Relaxed structures: AlIn3P4

One point defect at a time was put into AlIn3P4: In vacancy; Al-on-In antisite; P interstitial. The perfect cell has 32 atoms. Its lattice was held, and the atoms relaxed.

A neutral In vacancy in AlIn3P4 (P-43m), 32-atom cell, relaxed in PBEsol (GPAW):
{"group": "I-42m", "cell": {"a": 11.532, "c": 11.532}, "sites": [["Al", "8i", 0.2499, 0.2499, 0.5007], ["In", "2b", 0, 0, 0.5], ["In", "4c", 0, 0.5, 0], ["In", "16j", 0.0024, 0.2441, 0.24], ["P", "8i", 0.1211, 0.1211, 0.099], ["P", "8i", 0.1295, 0.1295, 0.624], ["P", "16j", 0.1283, 0.3663, 0.3781]]}

A neutral Al-on-In antisite in AlIn3P4 (P-43m), 32-atom cell, relaxed in PBEsol (GPAW):
{"group": "I-42m", "cell": {"a": 11.532, "c": 11.532}, "sites": [["Al", "2a", 0, 0, 0], ["Al", "8i", 0.2479, 0.2479, 0.9995], ["In", "2b", 0, 0, 0.5], ["In", "4c", 0, 0.5, 0], ["In", "16j", 0, 0.2479, 0.7519], ["P", "8i", 0.1235, 0.1235, 0.113], ["P", "8i", 0.1315, 0.1315, 0.6191], ["P", "16j", 0.1299, 0.3687, 0.3793]]}

A neutral P interstitial in AlIn3P4 (P-43m), 32-atom cell, spin-polarized, relaxed in PBEsol (GPAW):
33
Lattice="5.7658 -5.7658 5.7658 5.7658 5.7658 -5.7658 -5.7658 5.7658 5.7658" pbc="T T T"
P 6.307 5.203 -3.908
In 2.962 5.712 -2.916
P 4.405 4.303 -1.363
P 1.416 7.062 -1.416
In 3.02 8.489 -0.129
In 2.882 2.829 0.019
In 8.583 2.926 -0.039
Al 5.821 5.689 -0.021
Al 0.112 5.712 0.057
P 10.05 1.46 1.314
P 4.41 1.305 1.355
P 1.429 4.32 1.423
P 7.147 4.362 1.395
P 4.472 7.038 1.351
P -1.326 7.1 1.355
P 2.065 9.445 1.954
In 0.032 2.782 2.85
In 5.803 2.804 2.852
In -2.826 5.707 2.852
In 2.931 5.715 2.86
In 3.113 -0.001 3.06
In -0.021 8.397 3.06
P 4.4 4.302 4.329
P -4.324 7.109 4.329
P 1.441 1.338 4.403
P -1.318 4.328 4.35
P 4.547 -1.464 4.495
P 1.442 6.963 4.495
Al 5.613 5.897 5.569
In 2.914 2.862 5.784
Al 0.032 5.632 5.823
P 1.424 4.315 7.189
In 0.029 2.813 8.625
